Relaxed structures: KC2N2I

One point defect at a time was put into KC2N2I: N vacancy; K vacancy; I vacancy. The perfect cell has 24 atoms. Its lattice was held, and the atoms relaxed.

KC2N2I (C2/m), relaxed in r2SCAN+D3(BJ)-ATM:
{"group": "C2/m", "cell": {"a": 7.25, "b": 4.468, "c": 9.011, "beta": 94.25}, "sites": [["C", "4i", 0.1183, 0.5, 0.2735], ["I", "2d", 0, 0.5, 0.5], ["K", "2a", 0, 0, 0], ["N", "4i", 0.1755, 0.5, 0.1562]]}

A neutral N vacancy in KC2N2I (C2/m), 24-atom cell, spin-polarized, relaxed in r2SCAN:
23
Lattice="7.3946 4.5338 -0.0954 -7.3946 4.5338 0.0954 -0.3381 -4.5338 9.0306" pbc="T T T"
K -7.369 4.534 0.102
K -3.594 2.343 0.164
K -3.594 6.724 0.164
N 1.207 2.368 1.279
N -2.271 4.534 1.303
N 4.937 4.534 1.329
N 1.207 6.7 1.279
C 0.723 2.357 2.338
C -2.861 4.534 2.316
C 0.723 6.71 2.338
C 4.476 4.534 2.398
I -0.218 2.336 4.414
I -0.218 6.731 4.414
I -3.855 0 4.554
I 3.266 0 5.173
C -1.12 -2.325 6.505
C -1.12 2.325 6.505
C -4.79 0 6.642
C 2.432 0 6.976
N -1.554 -2.336 7.585
N -1.554 2.336 7.585
N -5.232 0 7.719
K -0.306 0 8.815

A neutral N vacancy in KC2N2I (C2/m), 24-atom cell, spin-polarized, relaxed in PBEsol:
23
Lattice="7.3324 4.4885 0.0165 -7.3324 4.4885 -0.0165 -0.1974 -4.4885 9.1288" pbc="T T T"
K -3.564 2.312 0.109
K -3.564 6.665 0.109
N 1.178 2.337 1.283
N -2.321 4.489 1.31
N 1.178 6.64 1.283
N 4.901 4.489 1.408
C 0.731 2.33 2.365
C -2.817 4.489 2.379
C 0.731 6.647 2.365
C 4.483 4.489 2.502
I -0.148 2.311 4.449
I -0.148 6.666 4.449
I -3.732 0 4.563
I 3.342 0 5.269
C -0.997 -2.295 6.55
C -0.997 2.295 6.55
C -4.611 0 6.651
C 2.567 0 7.099
N -1.395 -2.298 7.652
N -5.024 0 7.746
N -1.395 2.298 7.652
K -0.192 0 8.931
K -0.178 4.489 9.101

A neutral N vacancy in KC2N2I (C2/m), 24-atom cell, spin-polarized, relaxed in r2SCAN+D3(BJ)-ATM:
23
Lattice="7.2477 4.4681 -0.1841 -7.2477 4.4681 0.1841 -0.44 -4.4681 9.0005" pbc="T T T"
K 0.027 0 0.047
K -3.533 2.297 0.179
K -3.533 6.64 0.179
N 1.195 2.348 1.299
N -2.216 4.468 1.326
N 4.828 4.468 1.294
N 1.195 6.588 1.299
C 0.694 2.335 2.349
C -2.811 4.468 2.335
C 0.694 6.601 2.349
C 4.362 4.468 2.36
I -0.272 2.314 4.414
I -0.272 6.622 4.414
I -3.837 0 4.585
I 3.148 0 5.063
C -1.189 -2.303 6.488
C -1.189 2.303 6.488
C -4.803 0 6.662
C 2.3 0 6.859
N -1.63 -2.312 7.565
N -1.63 2.312 7.565
N -5.269 0 7.728
K -0.388 0 8.766

A neutral K vacancy in KC2N2I (C2/m), 24-atom cell, spin-polarized, relaxed in r2SCAN:
{"group": "C2/m", "cell": {"a": 14.79, "b": 9.068, "c": 11.386, "beta": 127.56}, "sites": [["C", "4i", 0.167, 0.5, 0.7317], ["C", "4i", 0.1724, 0, 0.7264], ["C", "8j", 0.0753, 0.2675, 0.278], ["I", "2c", 0, 0, 0.5], ["I", "2d", 0, 0.5, 0.5], ["I", "4f", 0.25, 0.25, 0.5], ["K", "2b", 0, 0.5, 0], ["K", "4e", 0.25, 0.25, 0], ["N", "4i", 0.2388, 0.5, 0.158], ["N", "4i", 0.2495, 0, 0.1473], ["N", "8j", 0.0153, 0.2825, 0.833]]}

A neutral K vacancy in KC2N2I (C2/m), 24-atom cell, spin-polarized, relaxed in PBEsol:
{"group": "C2/m", "cell": {"a": 14.665, "b": 8.977, "c": 11.599, "beta": 128.09}, "sites": [["C", "4i", 0.1656, 0.5, 0.7315], ["C", "4i", 0.1717, 0, 0.7262], ["C", "8j", 0.076, 0.2679, 0.2776], ["I", "2c", 0, 0, 0.5], ["I", "2d", 0, 0.5, 0.5], ["I", "4f", 0.25, 0.25, 0.5], ["K", "2b", 0, 0.5, 0], ["K", "4e", 0.25, 0.25, 0], ["N", "4i", 0.24, 0.5, 0.1557], ["N", "4i", 0.2474, 0.5, 0.8547], ["N", "8j", 0.0144, 0.2832, 0.8364]]}

A neutral K vacancy in KC2N2I (C2/m), 24-atom cell, spin-polarized, relaxed in r2SCAN+D3(BJ)-ATM:
{"group": "C2/m", "cell": {"a": 14.5, "b": 8.936, "c": 11.139, "beta": 126.22}, "sites": [["C", "4i", 0.1684, 0.5, 0.7291], ["C", "4i", 0.1723, 0, 0.7248], ["C", "8j", 0.076, 0.2626, 0.2782], ["I", "2c", 0, 0, 0.5], ["I", "2d", 0, 0.5, 0.5], ["I", "4f", 0.25, 0.25, 0.5], ["K", "2b", 0, 0.5, 0], ["K", "4e", 0.25, 0.25, 0], ["N", "4i", 0.2389, 0.5, 0.1603], ["N", "4i", 0.2469, 0, 0.1513], ["N", "8j", 0.0148, 0.2773, 0.8318]]}
